Relaxed structures: Bi2Te3

Sheets with different numbers of (0001) layers were taken from layered Bi2Te3, stacked as in the bulk. Each sheet stands free in vacuum, and its atoms and in-plane lattice relaxed.

Bi2Te3 (R3m), relaxed in HSE06+D3 (VASP):
{"group": "R3m", "cell": {"a": 4.36, "c": 31.948}, "sites": [["Bi", "3a", 0, 0, 0.1291], ["Bi", "3a", 0, 0, 0.9993], ["Te", "3a", 0, 0, 0.2794], ["Te", "3a", 0, 0, 0.5158], ["Te", "3a", 0, 0, 0.7311]]}

Bi2Te3 (R3m), relaxed in LDA (VASP):
{"group": "R3m", "cell": {"a": 4.324, "c": 30.831}, "sites": [["Bi", "3a", 0, 0, 0.0025], ["Bi", "3a", 0, 0, 0.8693], ["Te", "3a", 0, 0, 0.2687], ["Te", "3a", 0, 0, 0.4796], ["Te", "3a", 0, 0, 0.7252]]}

Bi2Te3 (R3m), relaxed in r2SCAN+D4 (our DFT code):
{"group": "R3m", "cell": {"a": 4.381, "c": 32.247}, "sites": [["Bi", "3a", 0, 0, 0.129], ["Bi", "3a", 0, 0, 0.9995], ["Te", "3a", 0, 0, 0.2797], ["Te", "3a", 0, 0, 0.5156], ["Te", "3a", 0, 0, 0.731]]}

A sheet of Bi2Te3 (R3m), 1 layer, relaxed in HSE06+D3 (VASP):
5
Lattice="4.354 0 0 -2.177 3.7707 0 0 0 20.7344" pbc="T T F"
Te 0 2.514 6.582
Bi 0 0 8.286
Te 2.177 1.257 10.367
Bi 0 0 12.447
Te 0 2.514 14.151

A sheet of Bi2Te3 (R3m), 1 layer, relaxed in rVV10 (our DFT code):
5
Lattice="4.4337 0 0 -2.2168 3.8397 0 0 0 20.7344" pbc="T T F"
Te 0 2.56 6.487
Bi 0 0 8.235
Te 2.217 1.28 10.366
Bi 0 0 12.498
Te 0 2.56 14.246

A sheet of Bi2Te3 (R3m), 1 layer, relaxed in r2SCAN+D3(BJ) (our DFT code):
5
Lattice="4.3657 0 0 -2.1828 3.7808 0 0 0 20.7344" pbc="T T F"
Te 0 2.521 6.558
Bi 0 0 8.274
Te 2.183 1.26 10.367
Bi 0 0 12.459
Te 0 2.521 14.175

A sheet of Bi2Te3 (R3m), 1 layer, relaxed in LDA (VASP):
5
Lattice="4.3037 0 0 -2.1518 3.7271 0 0 0 20.7344" pbc="T T F"
Te 0 2.485 6.587
Bi 0 0 8.306
Te 2.152 1.242 10.367
Bi 0 0 12.427
Te 0 2.485 14.146

A sheet of Bi2Te3 (R3m), 1 layer, relaxed in r2SCAN+D4 (our DFT code):
5
Lattice="4.374 0 0 -2.187 3.788 0 0 0 20.7344" pbc="T T F"
Te 0 2.525 6.56
Bi 0 0 8.273
Te 2.187 1.263 10.367
Bi 0 0 12.46
Te 0 2.525 14.173

A sheet of Bi2Te3 (R3m), 2 layers, relaxed in HSE06+D3 (VASP):
10
Lattice="4.357 0 0 -2.1785 3.7732 0 0 0 31.3726" pbc="T T F"
Te 0 2.515 6.566
Bi 0 0 8.267
Te 2.178 1.258 10.347
Bi 0 0 12.422
Te 0 2.515 14.129
Te 0 0 17.244
Bi 2.178 1.258 18.949
Te 0 2.515 21.024
Bi 2.178 1.258 23.103
Te 0 0 24.805

A sheet of Bi2Te3 (R3m), 2 layers, relaxed in rVV10 (our DFT code):
10
Lattice="4.4452 0 0 -2.2226 3.8496 0 0 0 31.3726" pbc="T T F"
Te 0 2.566 6.477
Bi 0 0 8.216
Te 2.223 1.283 10.348
Bi 0 0 12.468
Te 0 2.566 14.226
Te 0 0 17.146
Bi 2.223 1.283 18.9
Te 0 2.566 21.025
Bi 2.223 1.283 23.155
Te 0 0 24.895

A sheet of Bi2Te3 (R3m), 2 layers, relaxed in r2SCAN+D3(BJ) (our DFT code):
10
Lattice="4.3682 0 0 -2.1841 3.783 0 0 0 31.3726" pbc="T T F"
Te 0 2.522 6.532
Bi 0 0 8.245
Te 2.184 1.261 10.338
Bi 0 0 12.424
Te 0 2.522 14.144
Te 0 0 17.229
Bi 2.184 1.261 18.947
Te 0 2.522 21.034
Bi 2.184 1.261 23.126
Te 0 0 24.84

A sheet of Bi2Te3 (R3m), 2 layers, relaxed in LDA (VASP):
10
Lattice="4.3107 0 0 -2.1553 3.7331 0 0 0 31.3726" pbc="T T F"
Te 0 2.489 6.751
Bi 0 0 8.463
Te 2.155 1.244 10.528
Bi 0 0 12.58
Te 0 2.489 14.323
Te 0 0 17.048
Bi 2.155 1.244 18.788
Te 0 2.489 20.847
Bi 2.155 1.244 22.908
Te 0 0 24.621

A sheet of Bi2Te3 (R3m), 2 layers, relaxed in r2SCAN+D4 (our DFT code):
10
Lattice="4.3777 0 0 -2.1888 3.7912 0 0 0 31.3726" pbc="T T F"
Te 0 2.527 6.502
Bi 0 0 8.211
Te 2.189 1.264 10.305
Bi 0 0 12.394
Te 0 2.527 14.112
Te 0 0 17.261
Bi 2.189 1.264 18.977
Te 0 2.527 21.066
Bi 2.189 1.264 23.159
Te 0 0 24.869

A sheet of Bi2Te3 (R3m), 3 layers, relaxed in HSE06+D3 (VASP):
15
Lattice="4.3568 0 0 -2.1784 3.7731 0 0 0 42.0107" pbc="T T F"
Te 0 2.515 6.538
Bi 0 0 8.24
Te 2.178 1.258 10.32
Bi 0 0 12.395
Te 0 2.515 14.102
Te 0 0 17.224
Bi 2.178 1.258 18.928
Te 0 2.515 21.005
Bi 2.178 1.258 23.08
Te 0 0 24.787
Te 2.178 1.258 27.909
Bi 0 2.515 29.614
Te 0 0 31.69
Bi 0 2.515 33.769
Te 2.178 1.258 35.471

A sheet of Bi2Te3 (R3m), 3 layers, relaxed in rVV10 (our DFT code):
15
Lattice="4.4494 0 0 -2.2247 3.8533 0 0 0 42.0107" pbc="T T F"
Te 0 2.569 6.474
Bi 0 0 8.21
Te 2.225 1.284 10.341
Bi 0 0 12.458
Te 0 2.569 14.215
Te 0 0 17.129
Bi 2.225 1.284 18.878
Te 0 2.569 21.006
Bi 2.225 1.284 23.126
Te 0 0 24.881
Te 2.225 1.284 27.796
Bi 0 2.569 29.549
Te 0 0 31.671
Bi 0 2.569 33.8
Te 2.225 1.284 35.538

A sheet of Bi2Te3 (R3m), 3 layers, relaxed in r2SCAN+D3(BJ) (our DFT code):
15
Lattice="4.3703 0 0 -2.1851 3.7847 0 0 0 42.0107" pbc="T T F"
Te 0 2.523 6.517
Bi 0 0 8.229
Te 2.185 1.262 10.321
Bi 0 0 12.405
Te 0 2.523 14.124
Te 0 0 17.203
Bi 2.185 1.262 18.918
Te 0 2.523 21.005
Bi 2.185 1.262 23.09
Te 0 0 24.807
Te 2.185 1.262 27.887
Bi 0 2.523 29.604
Te 0 0 31.689
Bi 0 2.523 33.78
Te 2.185 1.262 35.492

A sheet of Bi2Te3 (R3m), 3 layers, relaxed in LDA (VASP):
15
Lattice="4.3158 0 0 -2.1579 3.7376 0 0 0 42.0107" pbc="T T F"
Te 0 2.492 6.935
Bi 0 0 8.643
Te 2.158 1.246 10.705
Bi 0 0 12.752
Te 0 2.492 14.493
Te 0 0 17.209
Bi 2.158 1.246 18.943
Te 0 2.492 21.007
Bi 2.158 1.246 23.059
Te 0 0 24.798
Te 2.158 1.246 27.517
Bi 0 2.492 29.254
Te 0 0 31.309
Bi 0 2.492 33.369
Te 2.158 1.246 35.078

A sheet of Bi2Te3 (R3m), 3 layers, relaxed in r2SCAN+D4 (our DFT code):
15
Lattice="4.3809 0 0 -2.1905 3.794 0 0 0 42.0107" pbc="T T F"
Te 0 2.529 6.478
Bi 0 0 8.185
Te 2.19 1.265 10.277
Bi 0 0 12.362
Te 0 2.529 14.078
Te 0 0 17.205
Bi 2.19 1.265 18.917
Te 0 2.529 21.005
Bi 2.19 1.265 23.091
Te 0 0 24.805
Te 2.19 1.265 27.933
Bi 0 2.529 29.647
Te 0 0 31.733
Bi 0 2.529 33.824
Te 2.19 1.265 35.532
